Relaxed structures: Ti8Fe2ZnCd

A uniaxial stress strained Ti8Fe2ZnCd along [001]. Positive strain is tensile. The atoms and the rest of the lattice relaxed, so that the only stress is the imposed one.

Ti8Fe2ZnCd (I4/mmm), relaxed in HISS:
{"group": "I4/mmm", "cell": {"a": 4.171, "c": 21.434}, "sites": [["Cd", "2b", 0, 0, 0.5], ["Fe", "4d", 0, 0.5, 0.25], ["Ti", "4e", 0, 0, 0.1818], ["Ti", "4e", 0, 0, 0.3182], ["Ti", "8g", 0, 0.5, 0.0951], ["Zn", "2a", 0, 0, 0]]}

Ti8Fe2ZnCd (I4/mmm), -0.75% uniaxial strain along [001], relaxed in r2SCAN:
{"group": "I4/mmm", "cell": {"a": 4.19, "c": 21.289}, "sites": [["Cd", "2b", 0, 0, 0.5], ["Fe", "4d", 0, 0.5, 0.25], ["Ti", "4e", 0, 0, 0.1813], ["Ti", "4e", 0, 0, 0.3188], ["Ti", "8g", 0, 0.5, 0.0934], ["Zn", "2a", 0, 0, 0]]}

Ti8Fe2ZnCd (I4/mmm), -0.75% uniaxial strain along [001], relaxed in PBEsol:
{"group": "I4/mmm", "cell": {"a": 4.148, "c": 21.152}, "sites": [["Cd", "2b", 0, 0, 0.5], ["Fe", "4d", 0, 0.5, 0.25], ["Ti", "4e", 0, 0, 0.1813], ["Ti", "4e", 0, 0, 0.3188], ["Ti", "8g", 0, 0.5, 0.0936], ["Zn", "2a", 0, 0, 0]]}

Ti8Fe2ZnCd (I4/mmm), -0.75% uniaxial strain along [001], relaxed in r2SCAN+rVV10:
{"group": "I4/mmm", "cell": {"a": 4.179, "c": 21.2}, "sites": [["Cd", "2b", 0, 0, 0.5], ["Fe", "4d", 0, 0.5, 0.25], ["Ti", "4e", 0, 0, 0.1812], ["Ti", "4e", 0, 0, 0.319], ["Ti", "8g", 0, 0.5, 0.0931], ["Zn", "2a", 0, 0, 0]]}

Ti8Fe2ZnCd (I4/mmm), -0.75% uniaxial strain along [001], relaxed in HISS:
{"group": "I4/mmm", "cell": {"a": 4.181, "c": 21.273}, "sites": [["Cd", "2b", 0, 0, 0.5], ["Fe", "4d", 0, 0.5, 0.25], ["Ti", "4e", 0, 0, 0.1815], ["Ti", "4e", 0, 0, 0.3185], ["Ti", "8g", 0, 0.5, 0.0946], ["Zn", "2a", 0, 0, 0]]}

Ti8Fe2ZnCd (I4/mmm), +0.75% uniaxial strain along [001], relaxed in r2SCAN:
{"group": "I4/mmm", "cell": {"a": 4.169, "c": 21.611}, "sites": [["Cd", "2b", 0, 0, 0.5], ["Fe", "4d", 0, 0.5, 0.25], ["Ti", "4e", 0, 0, 0.1819], ["Ti", "4e", 0, 0, 0.3183], ["Ti", "8g", 0, 0.5, 0.094], ["Zn", "2a", 0, 0, 0]]}

Ti8Fe2ZnCd (I4/mmm), +0.75% uniaxial strain along [001], relaxed in PBEsol:
{"group": "I4/mmm", "cell": {"a": 4.128, "c": 21.472}, "sites": [["Cd", "2b", 0, 0, 0.5], ["Fe", "4d", 0, 0.5, 0.25], ["Ti", "4e", 0, 0, 0.1818], ["Ti", "4e", 0, 0, 0.3183], ["Ti", "8g", 0, 0.5, 0.0942], ["Zn", "2a", 0, 0, 0]]}

Ti8Fe2ZnCd (I4/mmm), +0.75% uniaxial strain along [001], relaxed in r2SCAN+rVV10:
{"group": "I4/mmm", "cell": {"a": 4.158, "c": 21.52}, "sites": [["Cd", "2b", 0, 0, 0.5], ["Fe", "4d", 0, 0.5, 0.25], ["Ti", "4e", 0, 0, 0.1817], ["Ti", "4e", 0, 0, 0.3184], ["Ti", "8g", 0, 0.5, 0.0937], ["Zn", "2a", 0, 0, 0]]}

Ti8Fe2ZnCd (I4/mmm), +0.75% uniaxial strain along [001], relaxed in HISS:
{"group": "I4/mmm", "cell": {"a": 4.161, "c": 21.595}, "sites": [["Cd", "2b", 0, 0, 0.5], ["Fe", "4d", 0, 0.5, 0.25], ["Ti", "4e", 0, 0, 0.1821], ["Ti", "4e", 0, 0, 0.3179], ["Ti", "8g", 0, 0.5, 0.0955], ["Zn", "2a", 0, 0, 0]]}

Ti8Fe2ZnCd (I4/mmm), +1.5% uniaxial strain along [001], relaxed in r2SCAN:
{"group": "I4/mmm", "cell": {"a": 4.159, "c": 21.771}, "sites": [["Cd", "2b", 0, 0, 0.5], ["Fe", "4d", 0, 0.5, 0.25], ["Ti", "4e", 0, 0, 0.1822], ["Ti", "4e", 0, 0, 0.318], ["Ti", "8g", 0, 0.5, 0.0943], ["Zn", "2a", 0, 0, 0]]}

Ti8Fe2ZnCd (I4/mmm), +1.5% uniaxial strain along [001], relaxed in PBEsol:
{"group": "I4/mmm", "cell": {"a": 4.118, "c": 21.632}, "sites": [["Cd", "2b", 0, 0, 0.5], ["Fe", "4d", 0, 0.5, 0.25], ["Ti", "4e", 0, 0, 0.1821], ["Ti", "4e", 0, 0, 0.318], ["Ti", "8g", 0, 0.5, 0.0945], ["Zn", "2a", 0, 0, 0]]}

Ti8Fe2ZnCd (I4/mmm), +1.5% uniaxial strain along [001], relaxed in r2SCAN+rVV10:
{"group": "I4/mmm", "cell": {"a": 4.148, "c": 21.68}, "sites": [["Cd", "2b", 0, 0, 0.5], ["Fe", "4d", 0, 0.5, 0.25], ["Ti", "4e", 0, 0, 0.182], ["Ti", "4e", 0, 0, 0.3182], ["Ti", "8g", 0, 0.5, 0.094], ["Zn", "2a", 0, 0, 0]]}

Ti8Fe2ZnCd (I4/mmm), +1.5% uniaxial strain along [001], relaxed in HISS:
{"group": "I4/mmm", "cell": {"a": 4.151, "c": 21.755}, "sites": [["Cd", "2b", 0, 0, 0.5], ["Fe", "4d", 0, 0.5, 0.25], ["Ti", "4e", 0, 0, 0.1824], ["Ti", "4e", 0, 0, 0.3176], ["Ti", "8g", 0, 0.5, 0.096], ["Zn", "2a", 0, 0, 0]]}

Ti8Fe2ZnCd (I4/mmm), +1.5% uniaxial strain along [001], relaxed in HSE06:
{"group": "I4/mmm", "cell": {"a": 4.147, "c": 21.919}, "sites": [["Cd", "2b", 0, 0, 0.5], ["Fe", "4d", 0, 0.5, 0.25], ["Ti", "4e", 0, 0, 0.1827], ["Ti", "4e", 0, 0, 0.3173], ["Ti", "8g", 0, 0.5, 0.0962], ["Zn", "2a", 0, 0, 0]]}

Ti8Fe2ZnCd (I4/mmm), +1.5% uniaxial strain along [001], other dimensions held, relaxed in r2SCAN:
{"group": "I4/mmm", "cell": {"a": 4.18, "c": 21.771}, "sites": [["Cd", "2b", 0, 0, 0.5], ["Fe", "4d", 0, 0.5, 0.25], ["Ti", "4e", 0, 0, 0.1822], ["Ti", "4e", 0, 0, 0.318], ["Ti", "8g", 0, 0.5, 0.0944], ["Zn", "2a", 0, 0, 0]]}

Ti8Fe2ZnCd (I4/mmm), +1.5% uniaxial strain along [001], other dimensions held, relaxed in PBEsol:
{"group": "I4/mmm", "cell": {"a": 4.138, "c": 21.632}, "sites": [["Cd", "2b", 0, 0, 0.5], ["Fe", "4d", 0, 0.5, 0.25], ["Ti", "4e", 0, 0, 0.1821], ["Ti", "4e", 0, 0, 0.318], ["Ti", "8g", 0, 0.5, 0.0945], ["Zn", "2a", 0, 0, 0]]}

Ti8Fe2ZnCd (I4/mmm), +1.5% uniaxial strain along [001], other dimensions held, relaxed in r2SCAN+rVV10:
{"group": "I4/mmm", "cell": {"a": 4.168, "c": 21.68}, "sites": [["Cd", "2b", 0, 0, 0.5], ["Fe", "4d", 0, 0.5, 0.25], ["Ti", "4e", 0, 0, 0.182], ["Ti", "4e", 0, 0, 0.3182], ["Ti", "8g", 0, 0.5, 0.0941], ["Zn", "2a", 0, 0, 0]]}

Ti8Fe2ZnCd (I4/mmm), +1.5% uniaxial strain along [001], other dimensions held, relaxed in HISS:
{"group": "I4/mmm", "cell": {"a": 4.171, "c": 21.755}, "sites": [["Cd", "2b", 0, 0, 0.5], ["Fe", "4d", 0, 0.5, 0.25], ["Ti", "4e", 0, 0, 0.1824], ["Ti", "4e", 0, 0, 0.3176], ["Ti", "8g", 0, 0.5, 0.096], ["Zn", "2a", 0, 0, 0]]}
